Relaxed structures: Ti4Co7Ge3Si3

Biaxial strain was applied to Ti4Co7Ge3Si3 in the (0001) plane. Positive strain is tensile. Indices refer to the conventional cell of the ordered crystal (R3m). The atoms and the rest of the lattice relaxed, so that the only stress is the imposed one.

Ti4Co7Ge3Si3 (R3m), -1% biaxial strain in the (0001) plane, relaxed in r2SCAN (VASP):
{"group": "R3m", "cell": {"a": 10.514, "c": 6.556}, "sites": [["Co", "3a", 0, 0, 0.0309], ["Co", "18c", 0, 0.2499, 0.4974], ["Ge", "9b", 0.2027, 0.1014, 0.7908], ["Si", "9b", 0.1087, 0.2174, 0.2126], ["Ti", "3a", 0, 0, 0.4722], ["Ti", "9b", 0.1703, 0.3406, 0.834]]}

Ti4Co7Ge3Si3 (R3m), -1% biaxial strain in the (0001) plane, relaxed in PBEsol (VASP):
{"group": "R3m", "cell": {"a": 10.471, "c": 6.531}, "sites": [["Co", "3a", 0, 0, 0.0304], ["Co", "18c", 0.0002, 0.25, 0.4976], ["Ge", "9b", 0.2015, 0.1008, 0.7916], ["Si", "9b", 0.1083, 0.2166, 0.2116], ["Ti", "3a", 0, 0, 0.4725], ["Ti", "9b", 0.1702, 0.3404, 0.8339]]}

Ti4Co7Ge3Si3 (R3m), -2% biaxial strain in the (0001) plane, relaxed in r2SCAN (VASP):
{"group": "R3m", "cell": {"a": 10.408, "c": 6.596}, "sites": [["Co", "3a", 0, 0, 0.0309], ["Co", "18c", 0.0001, 0.25, 0.4974], ["Ge", "9b", 0.2018, 0.1009, 0.7906], ["Si", "9b", 0.1084, 0.2169, 0.2128], ["Ti", "3a", 0, 0, 0.4724], ["Ti", "9b", 0.1702, 0.3404, 0.8339]]}

Ti4Co7Ge3Si3 (R3m), -2% biaxial strain in the (0001) plane, relaxed in PBEsol (VASP):
{"group": "R3m", "cell": {"a": 10.366, "c": 6.571}, "sites": [["Co", "3a", 0, 0, 0.0305], ["Co", "18c", 0.0003, 0.25, 0.4976], ["Ge", "9b", 0.2007, 0.1003, 0.7914], ["Si", "9b", 0.1081, 0.2162, 0.2118], ["Ti", "3a", 0, 0, 0.4725], ["Ti", "9b", 0.1701, 0.3403, 0.8339]]}

Ti4Co7Ge3Si3 (R3m), -3% biaxial strain in the (0001) plane, relaxed in r2SCAN (VASP):
{"group": "R3m", "cell": {"a": 10.302, "c": 6.637}, "sites": [["Co", "3a", 0, 0, 0.031], ["Co", "18c", 0.0002, 0.25, 0.4975], ["Ge", "9b", 0.2008, 0.1004, 0.7903], ["Si", "9b", 0.1082, 0.2163, 0.2131], ["Ti", "3a", 0, 0, 0.4724], ["Ti", "9b", 0.1701, 0.3403, 0.8338]]}

Ti4Co7Ge3Si3 (R3m), -3% biaxial strain in the (0001) plane, relaxed in PBEsol (VASP):
{"group": "R3m", "cell": {"a": 10.26, "c": 6.614}, "sites": [["Co", "3a", 0, 0, 0.0305], ["Co", "18c", 0.0004, 0.25, 0.4976], ["Ge", "9b", 0.1997, 0.0999, 0.791], ["Si", "9b", 0.1078, 0.2156, 0.2122], ["Ti", "3a", 0, 0, 0.4725], ["Ti", "9b", 0.17, 0.3401, 0.8339]]}

Ti4Co7Ge3Si3 (R3m), -3% biaxial strain in the (0001) plane, other dimensions held, relaxed in r2SCAN (VASP):
{"group": "R3m", "cell": {"a": 10.302, "c": 6.518}, "sites": [["Co", "3a", 0, 0, 0.03], ["Co", "18c", 0.0002, 0.25, 0.4976], ["Ge", "9b", 0.201, 0.1005, 0.7913], ["Si", "9b", 0.1081, 0.2161, 0.212], ["Ti", "3a", 0, 0, 0.4736], ["Ti", "9b", 0.17, 0.3401, 0.8337]]}

Ti4Co7Ge3Si3 (R3m), -3% biaxial strain in the (0001) plane, other dimensions held, relaxed in PBEsol (VASP):
{"group": "R3m", "cell": {"a": 10.26, "c": 6.492}, "sites": [["Co", "3a", 0, 0, 0.0297], ["Co", "18c", 0.0004, 0.2501, 0.4978], ["Ge", "9b", 0.2, 0.1, 0.792], ["Si", "9b", 0.1077, 0.2155, 0.211], ["Ti", "3a", 0, 0, 0.4738], ["Ti", "9b", 0.17, 0.3399, 0.8336]]}
